Relaxed structures: Ca2SiO4

In Ca2SiO4, one Ca atom in 10 was replaced by Cu, Sr or Y. All runs used one cell of 35 atoms, in which the atoms and the lattice relaxed.

Ca2SiO4 (I4/mmm), relaxed in r2SCAN+D3(BJ)-ATM:
{"group": "I4/mmm", "cell": {"a": 3.556, "c": 11.613}, "sites": [["Ca", "4e", 0, 0, 0.3536], ["O", "4c", 0, 0.5, 0], ["O", "4e", 0, 0, 0.1556], ["Si", "2a", 0, 0, 0]]}

Cu substituting for Ca in Ca2SiO4 (I4/mmm), 1 in 10, spin-polarized, relaxed in r2SCAN:
{"group": "I4", "cell": {"a": 7.921, "c": 11.708}, "sites": [["Ca", "2a", 0, 0, 0.4408], ["Ca", "8c", 0.098, 0.2932, 0.9482], ["Ca", "8c", 0.1063, 0.3065, 0.6517], ["Cu", "2a", 0, 0, 0.1467], ["O", "2a", 0, 0, 0.635], ["O", "2a", 0, 0, 0.99], ["O", "4b", 0, 0.5, 0.3012], ["O", "8c", 0.096, 0.8057, 0.8015], ["O", "8c", 0.1014, 0.7993, 0.2994], ["O", "8c", 0.1024, 0.3008, 0.4542], ["O", "8c", 0.1033, 0.3055, 0.1467], ["Si", "2a", 0, 0, 0.7788], ["Si", "8c", 0.0988, 0.2994, 0.2999]]}

Cu substituting for Ca in Ca2SiO4 (I4/mmm), 1 in 10, spin-polarized, relaxed in PBEsol:
{"group": "I4", "cell": {"a": 7.925, "c": 11.616}, "sites": [["Ca", "2a", 0, 0, 0.4419], ["Ca", "8c", 0.098, 0.2944, 0.948], ["Ca", "8c", 0.1063, 0.3053, 0.6524], ["Cu", "2a", 0, 0, 0.1395], ["O", "2a", 0, 0, 0.6365], ["O", "2a", 0, 0, 0.9797], ["O", "4b", 0, 0.5, 0.3001], ["O", "8c", 0.0966, 0.804, 0.8011], ["O", "8c", 0.1016, 0.7987, 0.3012], ["O", "8c", 0.102, 0.3019, 0.4559], ["O", "8c", 0.1022, 0.3025, 0.1457], ["Si", "2a", 0, 0, 0.7836], ["Si", "8c", 0.0985, 0.2986, 0.3003]]}

Cu substituting for Ca in Ca2SiO4 (I4/mmm), 1 in 10, spin-polarized, relaxed in r2SCAN+D3(BJ)-ATM:
{"group": "I4", "cell": {"a": 7.897, "c": 11.678}, "sites": [["Ca", "2a", 0, 0, 0.4412], ["Ca", "8c", 0.0981, 0.2936, 0.9483], ["Ca", "8c", 0.1061, 0.3064, 0.6516], ["Cu", "2a", 0, 0, 0.1461], ["O", "2a", 0, 0, 0.6353], ["O", "2a", 0, 0, 0.989], ["O", "4b", 0, 0.5, 0.301], ["O", "8c", 0.0962, 0.8054, 0.8015], ["O", "8c", 0.1013, 0.7994, 0.2995], ["O", "8c", 0.1021, 0.3007, 0.4546], ["O", "8c", 0.1032, 0.305, 0.1464], ["Si", "2a", 0, 0, 0.7793], ["Si", "8c", 0.0988, 0.2993, 0.2999]]}

Cu substituting for Ca in Ca2SiO4 (I4/mmm), 1 in 10, spin-polarized, relaxed in HSE06:
{"group": "I4", "cell": {"a": 7.923, "c": 11.694}, "sites": [["Ca", "2a", 0, 0, 0.8402], ["Ca", "8c", 0.098, 0.2929, 0.3481], ["Ca", "8c", 0.1059, 0.3066, 0.0517], ["Cu", "2a", 0, 0, 0.5495], ["O", "2a", 0, 0, 0.035], ["O", "2a", 0, 0, 0.3935], ["O", "4b", 0, 0.5, 0.2018], ["O", "8c", 0.096, 0.8064, 0.2019], ["O", "8c", 0.1011, 0.7998, 0.6981], ["O", "8c", 0.1026, 0.2999, 0.8534], ["O", "8c", 0.1039, 0.3071, 0.547], ["Si", "2a", 0, 0, 0.1785], ["Si", "8c", 0.099, 0.2999, 0.6996]]}

Sr substituting for Ca in Ca2SiO4 (I4/mmm), 1 in 10, relaxed in r2SCAN:
{"group": "I4", "cell": {"a": 8.005, "c": 11.712}, "sites": [["Ca", "2a", 0, 0, 0.4459], ["Ca", "8c", 0.0987, 0.2999, 0.6543], ["Ca", "8c", 0.1008, 0.3014, 0.9453], ["O", "2a", 0, 0, 0.6447], ["O", "2a", 0, 0, 0.9495], ["O", "4b", 0, 0.5, 0.3022], ["O", "8c", 0.0992, 0.7995, 0.7993], ["O", "8c", 0.1007, 0.3054, 0.1456], ["O", "8c", 0.1009, 0.7979, 0.3013], ["O", "8c", 0.1015, 0.3001, 0.4553], ["Si", "2a", 0, 0, 0.7987], ["Si", "8c", 0.1009, 0.3015, 0.3006], ["Sr", "2a", 0, 0, 0.1503]]}

Sr substituting for Ca in Ca2SiO4 (I4/mmm), 1 in 10, relaxed in PBEsol:
{"group": "I4", "cell": {"a": 8.0, "c": 11.649}, "sites": [["Ca", "2a", 0, 0, 0.4462], ["Ca", "8c", 0.0986, 0.3, 0.6541], ["Ca", "8c", 0.1007, 0.3012, 0.9455], ["O", "2a", 0, 0, 0.6436], ["O", "2a", 0, 0, 0.9504], ["O", "4b", 0, 0.5, 0.3022], ["O", "8c", 0.0993, 0.7995, 0.7992], ["O", "8c", 0.1005, 0.3051, 0.1446], ["O", "8c", 0.1009, 0.7979, 0.3014], ["O", "8c", 0.1015, 0.3001, 0.4562], ["Si", "2a", 0, 0, 0.7985], ["Si", "8c", 0.1008, 0.3014, 0.3006], ["Sr", "2a", 0, 0, 0.1507]]}

Sr substituting for Ca in Ca2SiO4 (I4/mmm), 1 in 10, relaxed in r2SCAN+D3(BJ)-ATM:
{"group": "I4", "cell": {"a": 7.981, "c": 11.685}, "sites": [["Ca", "2a", 0, 0, 0.4462], ["Ca", "8c", 0.0988, 0.2998, 0.654], ["Ca", "8c", 0.1008, 0.3013, 0.9456], ["O", "2a", 0, 0, 0.6444], ["O", "2a", 0, 0, 0.9497], ["O", "4b", 0, 0.5, 0.3022], ["O", "8c", 0.0993, 0.7995, 0.7993], ["O", "8c", 0.1007, 0.3054, 0.1453], ["O", "8c", 0.1009, 0.7979, 0.3013], ["O", "8c", 0.1015, 0.3001, 0.4556], ["Si", "2a", 0, 0, 0.7987], ["Si", "8c", 0.1009, 0.3015, 0.3006], ["Sr", "2a", 0, 0, 0.1502]]}

Sr substituting for Ca in Ca2SiO4 (I4/mmm), 1 in 10, relaxed in HSE06:
{"group": "I4", "cell": {"a": 8.004, "c": 11.697}, "sites": [["Ca", "2a", 0, 0, 0.4456], ["Ca", "8c", 0.0986, 0.2999, 0.6546], ["Ca", "8c", 0.1008, 0.3014, 0.945], ["O", "2a", 0, 0, 0.6451], ["O", "2a", 0, 0, 0.9495], ["O", "4b", 0, 0.5, 0.3022], ["O", "8c", 0.0993, 0.7995, 0.7994], ["O", "8c", 0.1006, 0.3052, 0.146], ["O", "8c", 0.1009, 0.798, 0.3012], ["O", "8c", 0.1014, 0.3, 0.4549], ["Si", "2a", 0, 0, 0.7988], ["Si", "8c", 0.1009, 0.3014, 0.3006], ["Sr", "2a", 0, 0, 0.1508]]}

Y substituting for Ca in Ca2SiO4 (I4/mmm), 1 in 10, relaxed in r2SCAN:
{"group": "I4", "cell": {"a": 7.957, "c": 11.696}, "sites": [["Ca", "2a", 0, 0, 0.4484], ["Ca", "8c", 0.1003, 0.3008, 0.9476], ["Ca", "8c", 0.101, 0.3007, 0.6516], ["O", "2a", 0, 0, 0.6455], ["O", "2a", 0, 0, 0.9594], ["O", "4b", 0, 0.5, 0.2991], ["O", "8c", 0.0985, 0.2994, 0.4545], ["O", "8c", 0.0989, 0.802, 0.2986], ["O", "8c", 0.1003, 0.2975, 0.145], ["O", "8c", 0.1005, 0.8009, 0.8015], ["Si", "2a", 0, 0, 0.7983], ["Si", "8c", 0.1007, 0.3013, 0.3012], ["Y", "2a", 0, 0, 0.1501]]}

Y substituting for Ca in Ca2SiO4 (I4/mmm), 1 in 10, relaxed in PBEsol:
{"group": "I4", "cell": {"a": 7.949, "c": 11.64}, "sites": [["Ca", "2a", 0, 0, 0.4489], ["Ca", "8c", 0.1001, 0.3006, 0.9479], ["Ca", "8c", 0.1012, 0.3008, 0.6513], ["O", "2a", 0, 0, 0.6446], ["O", "2a", 0, 0, 0.9601], ["O", "4b", 0, 0.5, 0.2988], ["O", "8c", 0.0986, 0.2995, 0.4554], ["O", "8c", 0.0987, 0.8023, 0.2985], ["O", "8c", 0.1, 0.2966, 0.1441], ["O", "8c", 0.1007, 0.8009, 0.8014], ["Si", "2a", 0, 0, 0.7983], ["Si", "8c", 0.1007, 0.3012, 0.3013], ["Y", "2a", 0, 0, 0.1508]]}

Y substituting for Ca in Ca2SiO4 (I4/mmm), 1 in 10, relaxed in r2SCAN+D3(BJ)-ATM:
{"group": "I4", "cell": {"a": 7.933, "c": 11.67}, "sites": [["Ca", "2a", 0, 0, 0.4486], ["Ca", "8c", 0.1003, 0.3008, 0.9478], ["Ca", "8c", 0.1009, 0.3007, 0.6514], ["O", "2a", 0, 0, 0.6452], ["O", "2a", 0, 0, 0.9594], ["O", "4b", 0, 0.5, 0.2991], ["O", "8c", 0.0986, 0.2994, 0.4548], ["O", "8c", 0.0989, 0.802, 0.2986], ["O", "8c", 0.1002, 0.2975, 0.1448], ["O", "8c", 0.1005, 0.8008, 0.8014], ["Si", "2a", 0, 0, 0.7983], ["Si", "8c", 0.1008, 0.3013, 0.3013], ["Y", "2a", 0, 0, 0.15]]}
